Relaxed structures: AuAsO3

Films of AuAsO3 with (100) faces were cut to different thicknesses. Each has the bulk's composition, and bare surfaces. Indices refer to the conventional cell of the ordered crystal (C2/m). The in-plane lattice was held at the bulk's, and all atoms relaxed.

The (100) surface of AuAsO3 (C2/m), 4.8 Å film, relaxed in r2SCAN:
20
Lattice="6.3251 0 0 0 8.4116 0 0 0 16.6822" pbc="T T F"
O 2.585 2.371 6.327
O 2.585 6.041 6.327
O 4.508 0 6.92
Au 0.605 2.427 6.858
Au 0.605 5.985 6.858
As 3.397 1.344 7.374
As 3.397 7.067 7.374
O 2.215 0 7.562
O 4.954 2.466 7.555
O 4.954 5.945 7.555
O 3.336 1.74 9.127
O 6.075 4.206 9.12
O 3.336 6.672 9.127
As 4.894 2.862 9.308
As 4.894 5.55 9.308
Au 1.36 1.779 9.825
O 3.782 4.206 9.762
Au 1.36 6.633 9.825
O 5.705 1.835 10.356
O 5.705 6.576 10.356

The (100) surface of AuAsO3 (C2/m), 4.8 Å film, relaxed in PBEsol:
20
Lattice="6.3081 0 0 0 8.4367 0 0 0 16.6822" pbc="T T F"
O 2.549 2.395 6.325
O 2.549 6.042 6.325
O 4.494 0 6.895
Au 0.597 2.424 6.883
Au 0.597 6.013 6.883
As 3.374 1.348 7.368
As 3.374 7.088 7.368
O 4.944 2.48 7.542
O 4.944 5.957 7.542
O 2.181 0 7.562
O 3.324 1.738 9.14
O 6.087 4.218 9.12
O 3.324 6.698 9.14
As 4.894 2.87 9.314
As 4.894 5.567 9.314
Au 1.363 1.794 9.799
O 3.774 4.218 9.787
Au 1.363 6.642 9.799
O 5.719 1.824 10.357
O 5.719 6.613 10.357

The (100) surface of AuAsO3 (C2/m), 7.3 Å film, relaxed in r2SCAN:
30
Lattice="6.3251 0 0 0 8.4116 0 0 0 19.1005" pbc="T T F"
O 2.624 2.494 6.363
O 2.624 5.918 6.363
O 4.678 0 6.867
Au 0.624 2.605 7.001
Au 0.624 5.807 7.001
O 2.337 0 7.218
As 3.517 1.37 7.243
As 3.517 7.042 7.243
O 4.953 2.538 7.726
O 4.953 5.873 7.726
O 3.281 1.537 9.034
O 3.281 6.874 9.034
O 3.295 4.206 9.313
Au 1.31 1.505 9.55
As 4.473 2.858 9.55
As 4.473 5.554 9.55
Au 1.31 6.906 9.55
O 5.651 4.206 9.788
O 5.665 1.537 10.067
O 5.665 6.874 10.067
O 3.993 2.538 11.375
O 3.993 5.873 11.375
O 0.283 0 11.883
As 5.428 1.37 11.858
As 5.428 7.042 11.858
Au 1.996 2.605 12.099
Au 1.996 5.807 12.099
O 4.267 0 12.234
O 6.322 2.494 12.738
O 6.322 5.918 12.738

The (100) surface of AuAsO3 (C2/m), 7.3 Å film, relaxed in PBEsol:
30
Lattice="6.3081 0 0 0 8.4367 0 0 0 19.1005" pbc="T T F"
O 2.567 2.541 6.381
O 2.567 5.896 6.381
O 4.648 0 6.822
Au 0.608 2.627 7.043
Au 0.608 5.81 7.043
O 2.284 0 7.186
As 3.478 1.373 7.222
As 3.478 7.063 7.222
O 4.942 2.552 7.714
O 4.942 5.885 7.714
O 3.26 1.522 9.031
O 3.26 6.915 9.031
O 3.268 4.218 9.316
Au 1.307 1.478 9.55
As 4.461 2.869 9.55
As 4.461 5.568 9.55
Au 1.307 6.959 9.55
O 5.654 4.218 9.785
O 5.661 1.522 10.07
O 5.661 6.915 10.07
O 3.979 2.552 11.387
O 3.979 5.885 11.387
O 0.33 0 11.914
As 5.444 1.373 11.879
As 5.444 7.063 11.879
Au 2.005 2.627 12.057
Au 2.005 5.81 12.057
O 4.274 0 12.279
O 0.047 2.541 12.719
O 0.047 5.896 12.719

The (100) surface of AuAsO3 (C2/m), 9.7 Å film, relaxed in r2SCAN:
40
Lattice="6.3251 0 0 0 8.4116 0 0 0 21.5188" pbc="T T F"
O 2.646 2.49 6.356
O 2.646 5.921 6.356
O 4.655 0 6.875
Au 0.659 2.578 7.011
Au 0.659 5.834 7.011
O 2.313 0 7.235
As 3.501 1.361 7.265
As 3.501 7.051 7.265
O 4.996 2.49 7.734
O 4.996 5.921 7.734
O 3.254 1.569 9.033
O 3.254 6.843 9.033
O 3.379 4.206 9.231
As 4.54 2.852 9.513
As 4.54 5.559 9.513
Au 1.254 1.449 9.599
Au 1.254 6.963 9.599
O 5.722 4.206 9.75
O 5.621 1.517 10.183
O 5.621 6.894 10.183
O 3.98 2.689 11.335
O 3.98 5.723 11.335
O 3.879 0 11.769
Au 2.021 2.757 11.92
Au 2.021 5.655 11.92
As 5.06 1.354 12.005
As 5.06 7.058 12.005
O 6.222 0 12.288
O 0.022 2.637 12.486
O 0.022 5.775 12.486
O 4.604 1.716 13.784
O 4.604 6.696 13.784
As 6.099 2.845 14.254
O 0.962 4.206 14.284
As 6.099 5.567 14.254
Au 2.617 1.628 14.508
Au 2.617 6.783 14.508
O 4.946 4.206 14.644
O 0.63 1.715 15.163
O 0.63 6.696 15.163

The (100) surface of AuAsO3 (C2/m), 9.7 Å film, relaxed in PBEsol:
40
Lattice="6.3081 0 0 0 8.4367 0 0 0 21.5188" pbc="T T F"
O 2.574 2.531 6.363
O 2.574 5.906 6.363
O 4.608 0 6.821
Au 0.626 2.583 7.039
Au 0.626 5.853 7.039
O 2.245 0 7.206
As 3.447 1.363 7.239
As 3.447 7.073 7.239
O 4.97 2.5 7.71
O 4.97 5.937 7.71
O 3.224 1.552 9.029
O 3.224 6.885 9.029
O 3.341 4.218 9.224
As 4.518 2.864 9.503
As 4.518 5.573 9.503
Au 1.252 1.443 9.606
Au 1.252 6.994 9.606
O 5.714 4.218 9.733
O 5.62 1.52 10.182
O 5.62 6.917 10.182
O 3.955 2.698 11.337
O 3.955 5.738 11.337
O 3.861 0 11.785
Au 2.015 2.776 11.912
Au 2.015 5.661 11.912
As 5.056 1.355 12.016
As 5.056 7.082 12.016
O 6.234 0 12.295
O 0.043 2.666 12.49
O 0.043 5.77 12.49
O 4.605 1.719 13.809
O 4.605 6.718 13.809
As 6.128 2.855 14.28
O 1.022 4.218 14.312
As 6.128 5.582 14.28
Au 2.641 1.635 14.479
Au 2.641 6.802 14.479
O 4.966 4.218 14.698
O 0.693 1.687 15.156
O 0.693 6.749 15.156
